Relaxed structures: MnGa4

Biaxial strain was applied to MnGa4 in the (111) plane. Positive strain is tensile. The atoms and the rest of the lattice relaxed, so that the only stress is the imposed one.

MnGa4 (Im-3m), spin-polarized, relaxed in HSE06:
{"group": "Im-3m", "cell": {"a": 5.66}, "sites": [["Ga", "8c", 0.25, 0.25, 0.25], ["Mn", "2a", 0, 0, 0]]}

MnGa4 (Im-3m), -1% biaxial strain in the (111) plane, spin-polarized, relaxed in r2SCAN:
{"group": "R-3m", "cell": {"a": 7.801, "c": 4.847}, "sites": [["Ga", "3b", 0, 0, 0.5], ["Ga", "9d", 0, 0.5, 0.5], ["Mn", "3a", 0, 0, 0]]}

MnGa4 (Im-3m), -1% biaxial strain in the (111) plane, spin-polarized, relaxed in PBEsol:
{"group": "R-3m", "cell": {"a": 7.724, "c": 4.806}, "sites": [["Ga", "3b", 0, 0, 0.5], ["Ga", "9d", 0, 0.5, 0.5], ["Mn", "3a", 0, 0, 0]]}

MnGa4 (Im-3m), -1% biaxial strain in the (111) plane, spin-polarized, relaxed in HSE06:
{"group": "R-3m", "cell": {"a": 7.925, "c": 4.917}, "sites": [["Ga", "3b", 0, 0, 0.5], ["Ga", "9d", 0, 0.5, 0.5], ["Mn", "3a", 0, 0, 0]]}

MnGa4 (Im-3m), +1% biaxial strain in the (111) plane, spin-polarized, relaxed in r2SCAN:
{"group": "R-3m", "cell": {"a": 7.958, "c": 4.806}, "sites": [["Ga", "3b", 0, 0, 0.5], ["Ga", "9d", 0, 0.5, 0.5], ["Mn", "3a", 0, 0, 0]]}

MnGa4 (Im-3m), +1% biaxial strain in the (111) plane, spin-polarized, relaxed in PBEsol:
{"group": "R-3m", "cell": {"a": 7.88, "c": 4.753}, "sites": [["Ga", "3b", 0, 0, 0.5], ["Ga", "9d", 0, 0.5, 0.5], ["Mn", "3a", 0, 0, 0]]}

MnGa4 (Im-3m), +1% biaxial strain in the (111) plane, spin-polarized, relaxed in HSE06:
{"group": "R-3m", "cell": {"a": 8.085, "c": 4.889}, "sites": [["Ga", "3b", 0, 0, 0.5], ["Ga", "9d", 0, 0.5, 0.5], ["Mn", "3a", 0, 0, 0]]}

MnGa4 (Im-3m), +2% biaxial strain in the (111) plane, spin-polarized, relaxed in r2SCAN:
{"group": "R-3m", "cell": {"a": 8.037, "c": 4.79}, "sites": [["Ga", "3b", 0, 0, 0.5], ["Ga", "9d", 0, 0.5, 0.5], ["Mn", "3a", 0, 0, 0]]}

MnGa4 (Im-3m), +2% biaxial strain in the (111) plane, spin-polarized, relaxed in PBEsol:
{"group": "R-3m", "cell": {"a": 7.958, "c": 4.732}, "sites": [["Ga", "3b", 0, 0, 0.5], ["Ga", "9d", 0, 0.5, 0.5], ["Mn", "3a", 0, 0, 0]]}

MnGa4 (Im-3m), +2% biaxial strain in the (111) plane, spin-polarized, relaxed in HSE06:
{"group": "R-3m", "cell": {"a": 8.165, "c": 4.878}, "sites": [["Ga", "3b", 0, 0, 0.5], ["Ga", "9d", 0, 0.5, 0.5], ["Mn", "3a", 0, 0, 0]]}

MnGa4 (Im-3m), +2% biaxial strain in the (111) plane, other dimensions held, spin-polarized, relaxed in r2SCAN:
{"group": "R-3m", "cell": {"a": 8.037, "c": 4.825}, "sites": [["Ga", "3b", 0, 0, 0.5], ["Ga", "9d", 0, 0.5, 0.5], ["Mn", "3a", 0, 0, 0]]}

MnGa4 (Im-3m), +2% biaxial strain in the (111) plane, other dimensions held, spin-polarized, relaxed in PBEsol:
{"group": "R-3m", "cell": {"a": 7.958, "c": 4.778}, "sites": [["Ga", "3b", 0, 0, 0.5], ["Ga", "9d", 0, 0.5, 0.5], ["Mn", "3a", 0, 0, 0]]}

MnGa4 (Im-3m), +2% biaxial strain in the (111) plane, other dimensions held, spin-polarized, relaxed in HSE06:
{"group": "R-3m", "cell": {"a": 8.165, "c": 4.902}, "sites": [["Ga", "3b", 0, 0, 0.5], ["Ga", "9d", 0, 0.5, 0.5], ["Mn", "3a", 0, 0, 0]]}
